Trigonal Pb3Sn2SeTe4 from first principles

Pb3Sn2SeTe4 was modelled from Pb3Cd2SeTe4 (R-3m; itself made from PbTe by substitution) by replacing Cd by Sn.

Method
Our DFT code relaxed the cell in r2SCAN, with our DFT code's soft PAW datasets, plane waves to 500 eV, Gaussian smearing of 0.02 eV. A copy was also relaxed with PBEsol (our DFT code), the machine-learned potential MACE-MPA-0 and TM (VASP).

Computing times, on virtual CPUs of a shared AMD EPYC server
Method | k-points | One run
r2SCAN (our DFT code) | 7×7×7 | 1.9 min on 1 CPU
PBEsol (our DFT code) | 7×7×7 | 73 s on 1 CPU
TM (VASP) | 7×7×7 | not given
SCAN (VASP) | 7×7×7 | not given
HSE06 (VASP) | 4×4×4 | not given
PBEsol0 (our DFT code) | 4×4×4 | 62 s on 4 CPUs
G0W0@r2SCAN (VASP) | 4×4×4 | not given
MACE-MPA-0 | n/a | under 1 s on 1 CPU
One run is the wall time to compute the 10-atom cell from scratch, at fixed geometry with those k-points, plus any analysis of its bands, orbitals and charges, which differs between methods. Semilocal runs correct the energies, forces and stresses of PBEsol0 (our DFT code) for a coarse k-mesh, and a single run's time leaves them out.

Spin-orbit coupling is left out of the properties listed below, though the crystal holds Pb and Te. TM is Tao and Mo's meta-GGA, which comes from an expansion of the density matrix. TM typically makes a semiconductor's gap 1.0 eV too narrow.

Structure
{"space_group": "R-3m (No. 166, hexagonal axes)", "abc_angstrom": [4.524, 4.524, 55.406], "angles": [90, 90, 120], "sites": [["Se", "3a", 0, 0, 0], ["Sn", "6c", 0, 0, 0.0987], ["Te", "6c", 0, 0, 0.3992], ["Te", "6c", 0, 0, 0.2017], ["Pb", "3b", 0, 0, 0.5], ["Pb", "6c", 0, 0, 0.3027]]}

Sn has 6 Te at 3.18 to 3.19 Å.

Stability
The polar vibrations of monochalcogenides of Ge, Sn or Pb are sensitive to the pseudopotential, the basis and, with a narrow gap or none, the k-mesh. Under one functional, two programs can differ on them by tens of cm⁻¹, and even on whether the cell is stable, so a difference between methods needn't come from the functional. At 0 K, r2SCAN finds a vibration that is very soft or unstable, though PBEsol finds no imaginary vibration at the zone centre.

Properties
Property | r2SCAN | PBEsol | MACE-MPA-0 | TM
Band gap (eV) | 0.55 | 0.19 | n/a | 0.28
Formation energy (eV/atom) | −0.439 | −0.370 | −0.406 | −0.386
Volume per atom (Å³) | 32.74 | 31.44 | 33.30 | 31.66
Bulk modulus (GPa) | n/a | 47 | 38 | n/a
Harmonic-mean hole mass (m_e) | 0.09 | n/a | n/a | n/a
Shear modulus (GPa) | n/a | 29 | 20 | n/a
Debye temperature from elasticity (K) | n/a | 205 | 172 | n/a

In r2SCAN the gap is nearly direct; the conduction edge is mainly Pb p and Sn p. The hybrid PBEsol0 in our DFT code disagrees on the band gap, giving 1.00 eV.